Relaxed structures: WMo3Se7Te

One point defect at a time was put into WMo3Se7Te: Se vacancy (site 7 of 7); Se-on-Mo antisite (next to 4 Se and 2 Te); W-on-Mo antisite (next to 6 Se). The perfect cell has 24 atoms. Its lattice was held, and the atoms relaxed.

WMo3Se7Te (Pm), relaxed in r2SCAN+rVV10:
{"group": "Pm", "cell": {"a": 5.768, "b": 3.332, "c": 13.308, "beta": 90.01}, "sites": [["Mo", "1a", 0.8293, 0, 0.2434], ["Mo", "1b", 0.3375, 0.5, 0.2431], ["Mo", "1b", 0.6681, 0.5, 0.7537], ["Se", "1a", 0.1657, 0, 0.1214], ["Se", "1a", 0.8327, 0, 0.6292], ["Se", "1a", 0.834, 0, 0.8779], ["Se", "1b", 0.3328, 0.5, 0.8775], ["Se", "1b", 0.3339, 0.5, 0.6298], ["Se", "1b", 0.6668, 0.5, 0.3677], ["Se", "1b", 0.6678, 0.5, 0.1184], ["Te", "1a", 0.1664, 0, 0.3846], ["W", "1a", 0.1652, 0, 0.7533]]}

A neutral Se vacancy (site 7 of 7) in WMo3Se7Te (Pm), 24-atom cell, relaxed in r2SCAN+rVV10:
23
Lattice="-5.7676 -3.3319 0.0006 5.7676 -3.3319 -0.0006 -0.0016 -3.3319 13.3084" pbc="T T T"
Se -1.924 -4.998 1.571
Se -4.806 -3.335 1.613
Se 0.961 -3.329 1.613
Mo -1.013 -6.707 3.236
Mo -3.822 -4.998 3.219
Mo 2.01 -4.998 3.232
Mo -1.013 -3.289 3.236
Se -1.892 -4.998 4.863
Se 3.853 -4.998 4.9
Te 0.947 -6.641 5.085
Te 0.947 -3.354 5.085
Se -0.967 -6.665 8.385
Se -3.847 -4.998 8.393
Se 1.922 -4.998 8.395
Se -0.967 -3.33 8.385
W 0.949 -6.664 10.04
Mo -1.918 -4.998 10.04
Mo 3.85 -4.998 10.044
W 0.949 -3.332 10.04
Se 1.919 -8.33 11.69
Se -0.963 -6.66 11.696
Se 4.805 -6.667 11.696
Se 1.916 -4.998 11.692

A neutral Se vacancy (site 7 of 7) in WMo3Se7Te (Pm), 24-atom cell, relaxed in rVV10:
23
Lattice="-5.8575 -3.3847 -0.0004 5.8575 -3.3847 0.0004 0.0008 -3.3847 13.3355" pbc="T T T"
Se -1.952 -5.077 1.544
Se -4.882 -3.386 1.586
Se 0.976 -3.383 1.587
Mo -1.031 -6.816 3.239
Mo -3.882 -5.077 3.218
Mo 2.044 -5.077 3.235
Mo -1.031 -3.338 3.239
Se -1.925 -5.077 4.895
Se 3.913 -5.077 4.937
Te 0.963 -6.749 5.119
Te 0.963 -3.405 5.119
Se -0.981 -6.771 8.376
Se -3.903 -5.077 8.384
Se 1.957 -5.077 8.387
Se -0.981 -3.383 8.376
W 0.966 -6.77 10.061
Mo -1.945 -5.077 10.061
Mo 3.914 -5.077 10.067
W 0.966 -3.384 10.061
Se 1.953 -8.462 11.742
Se -0.976 -6.765 11.748
Se 4.881 -6.773 11.748
Se 1.948 -5.077 11.743

A neutral Se-on-Mo antisite (next to 4 Se and 2 Te) in WMo3Se7Te (Pm), 24-atom cell, relaxed in r2SCAN+rVV10:
24
Lattice="-5.7676 -3.3319 0.0006 5.7676 -3.3319 -0.0006 -0.0016 -3.3319 13.3084" pbc="T T T"
Se -1.708 -1.666 1.188
Se -4.968 -3.395 1.617
Se 0.8 -3.269 1.616
Se -1.976 -4.998 1.66
Se 2.548 -4.998 3.055
Mo -3.951 -4.998 3.227
Mo 4.664 -3.572 3.242
Mo -1.104 -3.092 3.243
Se -1.978 -4.998 4.801
Te 0.863 -6.624 5.147
Te 0.863 -3.372 5.147
Se 4.215 -4.998 5.362
Se -0.981 -6.651 8.385
Se -3.859 -4.998 8.383
Se 1.905 -4.998 8.382
Se -0.981 -3.345 8.385
W 0.939 -6.663 10.03
Mo -1.935 -4.998 10.045
Mo 3.832 -4.998 10.024
W 0.939 -3.333 10.03
Se 1.895 -8.33 11.685
Se -0.973 -6.677 11.679
Se 4.794 -6.651 11.679
Se 1.905 -4.998 11.686

A neutral Se-on-Mo antisite (next to 4 Se and 2 Te) in WMo3Se7Te (Pm), 24-atom cell, relaxed in rVV10:
24
Lattice="-5.8575 -3.3847 -0.0004 5.8575 -3.3847 0.0004 0.0008 -3.3847 13.3355" pbc="T T T"
Se -1.732 -1.692 1.155
Se -2.009 -5.077 1.635
Se -5.053 -3.443 1.584
Se 0.804 -3.327 1.585
Se 2.586 -5.077 3.081
Mo -4.025 -5.077 3.212
Mo 4.741 -3.636 3.248
Mo -1.116 -3.133 3.248
Se -2.018 -5.077 4.822
Te 0.884 -6.735 5.19
Te 0.884 -3.419 5.19
Se 4.271 -5.077 5.411
Se -0.993 -6.753 8.38
Se -3.911 -5.077 8.376
Se 1.941 -5.077 8.377
Se -0.993 -3.401 8.38
Mo 3.896 -5.077 10.045
W 0.958 -6.769 10.053
Mo -1.961 -5.077 10.07
W 0.958 -3.386 10.053
Se 1.929 -8.462 11.738
Se -0.985 -6.785 11.728
Se 4.873 -6.753 11.729
Se 1.94 -5.077 11.739

A neutral W-on-Mo antisite (next to 6 Se) in WMo3Se7Te (Pm), 24-atom cell, relaxed in r2SCAN+rVV10:
24
Lattice="-5.7676 -3.3319 0.0006 5.7676 -3.3319 -0.0006 -0.0016 -3.3319 13.3084" pbc="T T T"
Se -1.916 -4.998 1.577
Se -4.811 -3.332 1.617
Se 0.956 -3.332 1.616
Se -1.916 -1.666 1.577
Mo -0.984 -6.664 3.241
Mo -3.821 -4.998 3.236
Mo 1.947 -4.998 3.235
Mo -0.984 -3.332 3.241
Se -1.922 -4.998 4.895
Se 3.846 -4.998 4.894
Te 0.96 -6.664 5.118
Te 0.96 -3.332 5.118
Se -0.968 -6.665 8.372
Se -3.844 -4.998 8.376
Se 1.925 -4.998 8.38
Se -0.968 -3.331 8.372
W 0.954 -6.67 10.025
Mo -1.923 -4.998 10.03
W 3.852 -4.998 10.03
W 0.954 -3.325 10.025
Se 1.917 -8.33 11.682
Se -0.961 -6.665 11.683
Se 4.807 -6.663 11.683
Se 1.919 -4.998 11.677

A neutral W-on-Mo antisite (next to 6 Se) in WMo3Se7Te (Pm), 24-atom cell, relaxed in rVV10:
24
Lattice="-5.8575 -3.3847 -0.0004 5.8575 -3.3847 0.0004 0.0008 -3.3847 13.3355" pbc="T T T"
Se -1.945 -5.077 1.556
Se -4.886 -3.385 1.596
Se 0.971 -3.385 1.596
Se -1.945 -1.692 1.556
Mo -1 -6.769 3.249
Mo -3.88 -5.077 3.243
Mo 1.977 -5.077 3.243
Mo -1 -3.385 3.249
Se -1.952 -5.077 4.932
Se 3.906 -5.077 4.933
Te 0.975 -6.769 5.157
Te 0.975 -3.385 5.157
Se -0.982 -6.77 8.359
Se -3.899 -5.077 8.364
Se 1.959 -5.077 8.369
Se -0.982 -3.384 8.359
W 0.971 -6.776 10.043
Mo -1.95 -5.077 10.048
W 3.915 -5.077 10.05
W 0.971 -3.378 10.043
Se 1.95 -8.462 11.73
Se -0.974 -6.77 11.732
Se 4.884 -6.769 11.733
Se 1.951 -5.077 11.726
